Relaxed structures: CuSn2SeS3

One point defect at a time was put into CuSn2SeS3: S vacancy; Sn-on-S antisite. The perfect cell has 28 atoms. Its lattice was held, and the atoms relaxed.

CuSn2SeS3 (R-3m), relaxed in r2SCAN (our DFT code):
{"group": "R-3m", "cell": {"a": 7.588, "c": 18.621}, "sites": [["Cu", "6c", 0, 0, 0.3945], ["S", "18h", 0.0032, 0.5016, 0.7536], ["Se", "6c", 0, 0, 0.2553], ["Sn", "3a", 0, 0, 0], ["Sn", "9d", 0, 0.5, 0.5]]}

CuSn2SeS3 (R-3m), relaxed in r2SCAN+D3(BJ)-ATM (our DFT code):
{"group": "R-3m", "cell": {"a": 7.556, "c": 18.521}, "sites": [["Cu", "6c", 0, 0, 0.3927], ["S", "18h", 0.0031, 0.5016, 0.7531], ["Se", "6c", 0, 0, 0.2557], ["Sn", "3a", 0, 0, 0], ["Sn", "9d", 0, 0.5, 0.5]]}

CuSn2SeS3 (R-3m), relaxed in LDA (CP2K):
{"group": "R-3m", "cell": {"a": 7.478, "c": 18.334}, "sites": [["Cu", "6c", 0, 0, 0.3901], ["S", "18h", 0.0021, 0.501, 0.7524], ["Se", "6c", 0, 0, 0.256], ["Sn", "3a", 0, 0, 0], ["Sn", "9d", 0, 0.5, 0.5]]}
